Relaxed structures: KI

In KI, every I atom was replaced by Cl or Br. Each began in the structure of KI, and the atoms and the lattice relaxed within its symmetry.

KI (Fm-3m), relaxed in TPSS (VASP):
{"group": "Fm-3m", "cell": {"a": 7.235}, "sites": [["I", "4b", 0, 0, 0.5], ["K", "4a", 0, 0, 0]]}

KCl (Fm-3m), relaxed in PBE+D3(BJ) (SIESTA):
{"group": "Fm-3m", "cell": {"a": 6.249}, "sites": [["Cl", "4b", 0, 0, 0.5], ["K", "4a", 0, 0, 0]]}

KBr (Fm-3m), relaxed in TPSS (VASP):
{"group": "Fm-3m", "cell": {"a": 6.749}, "sites": [["Br", "4b", 0, 0, 0.5], ["K", "4a", 0, 0, 0]]}

KBr (Fm-3m), held on the lattice of KI, relaxed in r2SCAN (VASP):
{"group": "Fm-3m", "cell": {"a": 7.095}, "sites": [["Br", "4b", 0, 0, 0.5], ["K", "4a", 0, 0, 0]]}

KBr (Fm-3m), held on the lattice of KI, relaxed in PBE+D3(BJ) (SIESTA):
{"group": "Fm-3m", "cell": {"a": 6.957}, "sites": [["Br", "4b", 0, 0, 0.5], ["K", "4a", 0, 0, 0]]}
